Relaxed structures: TiAuAl2

In TiAuAl2, every Al atom was replaced by Si, Zn or In. Each began in the structure of TiAuAl2, and the atoms and the lattice relaxed within its symmetry.

TiAuAl2 (P4/mmm), relaxed in LDA (VASP):
{"group": "P4/mmm", "cell": {"a": 4.012, "c": 3.775}, "sites": [["Al", "2e", 0, 0.5, 0.5], ["Au", "1c", 0.5, 0.5, 0], ["Ti", "1a", 0, 0, 0]]}

TiAuAl2 (P4/mmm), relaxed in vdW-DF3-opt1 (Quantum ESPRESSO):
{"group": "P4/mmm", "cell": {"a": 4.049, "c": 3.817}, "sites": [["Al", "2e", 0, 0.5, 0.5], ["Au", "1c", 0.5, 0.5, 0], ["Ti", "1a", 0, 0, 0]]}

TiAuAl2 (P4/mmm), relaxed in HISS+SOC (our DFT code):
{"group": "P4/mmm", "cell": {"a": 4.024, "c": 3.825}, "sites": [["Al", "2e", 0, 0.5, 0.5], ["Au", "1c", 0.5, 0.5, 0], ["Ti", "1a", 0, 0, 0]]}

TiAuSi2 (P4/mmm), relaxed in PBEsol (our DFT code):
{"group": "P4/mmm", "cell": {"a": 4.071, "c": 3.555}, "sites": [["Au", "1c", 0.5, 0.5, 0], ["Si", "2e", 0, 0.5, 0.5], ["Ti", "1a", 0, 0, 0]]}

TiAuSi2 (P4/mmm), relaxed in LDA (VASP):
{"group": "P4/mmm", "cell": {"a": 4.05, "c": 3.533}, "sites": [["Au", "1c", 0.5, 0.5, 0], ["Si", "2e", 0, 0.5, 0.5], ["Ti", "1a", 0, 0, 0]]}

TiAuSi2 (P4/mmm), relaxed in vdW-DF3-opt1 (Quantum ESPRESSO):
{"group": "P4/mmm", "cell": {"a": 4.097, "c": 3.576}, "sites": [["Au", "1c", 0.5, 0.5, 0], ["Si", "2e", 0, 0.5, 0.5], ["Ti", "1a", 0, 0, 0]]}

TiAuSi2 (P4/mmm), relaxed in r2SCAN+SOC (our DFT code):
{"group": "P4/mmm", "cell": {"a": 4.074, "c": 3.593}, "sites": [["Au", "1c", 0.5, 0.5, 0], ["Si", "2e", 0, 0.5, 0.5], ["Ti", "1a", 0, 0, 0]]}

TiAuSi2 (P4/mmm), relaxed in HSE06 (our DFT code):
{"group": "P4/mmm", "cell": {"a": 4.069, "c": 3.601}, "sites": [["Au", "1c", 0.5, 0.5, 0], ["Si", "2e", 0, 0.5, 0.5], ["Ti", "1a", 0, 0, 0]]}

TiAuSi2 (P4/mmm), relaxed in HISS+SOC (our DFT code):
{"group": "P4/mmm", "cell": {"a": 4.043, "c": 3.586}, "sites": [["Au", "1c", 0.5, 0.5, 0], ["Si", "2e", 0, 0.5, 0.5], ["Ti", "1a", 0, 0, 0]]}

TiAuZn2 (P4/mmm), relaxed in vdW-DF3-opt1 (Quantum ESPRESSO):
{"group": "P4/mmm", "cell": {"a": 3.918, "c": 3.992}, "sites": [["Au", "1c", 0.5, 0.5, 0], ["Ti", "1a", 0, 0, 0], ["Zn", "2e", 0, 0.5, 0.5]]}

TiAuZn2 (P4/mmm), relaxed in r2SCAN+SOC (our DFT code):
{"group": "P4/mmm", "cell": {"a": 3.908, "c": 4.053}, "sites": [["Au", "1c", 0.5, 0.5, 0], ["Ti", "1a", 0, 0, 0], ["Zn", "2e", 0, 0.5, 0.5]]}

TiAuZn2 (P4/mmm), relaxed in HSE06 (our DFT code):
{"group": "P4/mmm", "cell": {"a": 3.91, "c": 4.135}, "sites": [["Au", "1c", 0.5, 0.5, 0], ["Ti", "1a", 0, 0, 0], ["Zn", "2e", 0, 0.5, 0.5]]}

TiAuZn2 (P4/mmm), relaxed in HISS+SOC (our DFT code):
{"group": "P4/mmm", "cell": {"a": 3.865, "c": 4.179}, "sites": [["Au", "1c", 0.5, 0.5, 0], ["Ti", "1a", 0, 0, 0], ["Zn", "2e", 0, 0.5, 0.5]]}

TiAuIn2 (P4/mmm), relaxed in vdW-DF3-opt1 (Quantum ESPRESSO):
{"group": "P4/mmm", "cell": {"a": 4.312, "c": 4.062}, "sites": [["Au", "1c", 0.5, 0.5, 0], ["In", "2e", 0, 0.5, 0.5], ["Ti", "1a", 0, 0, 0]]}

TiAuIn2 (P4/mmm), relaxed in HISS+SOC (our DFT code):
{"group": "P4/mmm", "cell": {"a": 4.282, "c": 4.1}, "sites": [["Au", "1c", 0.5, 0.5, 0], ["In", "2e", 0, 0.5, 0.5], ["Ti", "1a", 0, 0, 0]]}

TiAuSi2 (P4/mmm), held on the lattice of TiAuAl2, relaxed in r2SCAN (our DFT code):
{"group": "P4/mmm", "cell": {"a": 4.05, "c": 3.831}, "sites": [["Au", "1c", 0.5, 0.5, 0], ["Si", "2e", 0, 0.5, 0.5], ["Ti", "1a", 0, 0, 0]]}

TiAuSi2 (P4/mmm), held on the lattice of TiAuAl2, relaxed in PBEsol (our DFT code):
{"group": "P4/mmm", "cell": {"a": 4.039, "c": 3.81}, "sites": [["Au", "1c", 0.5, 0.5, 0], ["Si", "2e", 0, 0.5, 0.5], ["Ti", "1a", 0, 0, 0]]}

TiAuSi2 (P4/mmm), held on the lattice of TiAuAl2, relaxed in LDA (VASP):
{"group": "P4/mmm", "cell": {"a": 4.012, "c": 3.775}, "sites": [["Au", "1c", 0.5, 0.5, 0], ["Si", "2e", 0, 0.5, 0.5], ["Ti", "1a", 0, 0, 0]]}

TiAuSi2 (P4/mmm), held on the lattice of TiAuAl2, relaxed in vdW-DF3-opt1 (Quantum ESPRESSO):
{"group": "P4/mmm", "cell": {"a": 4.049, "c": 3.817}, "sites": [["Au", "1c", 0.5, 0.5, 0], ["Si", "2e", 0, 0.5, 0.5], ["Ti", "1a", 0, 0, 0]]}

TiAuSi2 (P4/mmm), held on the lattice of TiAuAl2, relaxed in r2SCAN+SOC (our DFT code):
{"group": "P4/mmm", "cell": {"a": 4.043, "c": 3.831}, "sites": [["Au", "1c", 0.5, 0.5, 0], ["Si", "2e", 0, 0.5, 0.5], ["Ti", "1a", 0, 0, 0]]}

TiAuSi2 (P4/mmm), held on the lattice of TiAuAl2, relaxed in HSE06 (our DFT code):
{"group": "P4/mmm", "cell": {"a": 4.045, "c": 3.839}, "sites": [["Au", "1c", 0.5, 0.5, 0], ["Si", "2e", 0, 0.5, 0.5], ["Ti", "1a", 0, 0, 0]]}

TiAuSi2 (P4/mmm), held on the lattice of TiAuAl2, relaxed in HISS+SOC (our DFT code):
{"group": "P4/mmm", "cell": {"a": 4.024, "c": 3.825}, "sites": [["Au", "1c", 0.5, 0.5, 0], ["Si", "2e", 0, 0.5, 0.5], ["Ti", "1a", 0, 0, 0]]}
